Tetragonal Ba2Zr2N3F3 from first principles

Ba2Zr2N3F3 was modelled from Ba2Ti2N3F3 (Cm; itself made from BaTiO3 by substitution) by replacing Ti by Zr.

Method
PBE: plane-wave DFT (VASP), gave the structure
PET-MAD-S 1.6: machine-learned potential, relaxed for itself

Computing times, on virtual CPUs of a shared server
Method | k-points | One run
PBE (VASP) | 8×8×4 | 3.2 min on 2 CPUs
r2SCAN (VASP) | 8×8×4 | 4.8 min on 4 CPUs
PET-MAD-S 1.6 | n/a | under 1 s on 1 CPU
One run is the wall time to compute the 10-atom cell from scratch, at fixed geometry with those k-points, plus any analysis of its bands, orbitals and charges, which differs between methods.

The density of states is a broadened average over interpolated bands, and can be 20% or more from the value at the Fermi level itself. In a related crystal, the density of states at E_F still moved on a denser k-mesh.

Structure
The crystal is tetragonal (P4mm). Its primitive cell in extended XYZ format, in Å:
10
Lattice="0.0105 -3.0479 -3.0479 0.0105 -3.0479 3.0479 -9.4548 -0.0325 0" pbc="T T T"
N -2.319 -1.567 1.524
N -2.319 -1.567 -1.524
N -4.863 -3.1 0
F -7.044 -1.583 1.524
F -7.044 -1.583 -1.524
F -8.994 -3.114 0
Zr -2.647 -3.092 0
Zr -6.771 -3.106 0
Ba -0.638 -0.037 0
Ba -4.298 -0.05 0

Properties
Formation energy (eV/atom): PBE gives −2.161, PET-MAD-S 1.6 gives −2.482
Volume per atom (Å³): PBE gives 17.57, PET-MAD-S 1.6 gives 16.68
Bulk modulus (GPa): PET-MAD-S 1.6 gives 86
Density of states at E_F (states/eV per atom): PBE gives 0.14

It has no band gap in PBE, and the states at the Fermi level are mainly Zr d and N p.

Stability
At 0 K, PET-MAD-S 1.6 finds no imaginary vibration in a supercell of 40 atoms.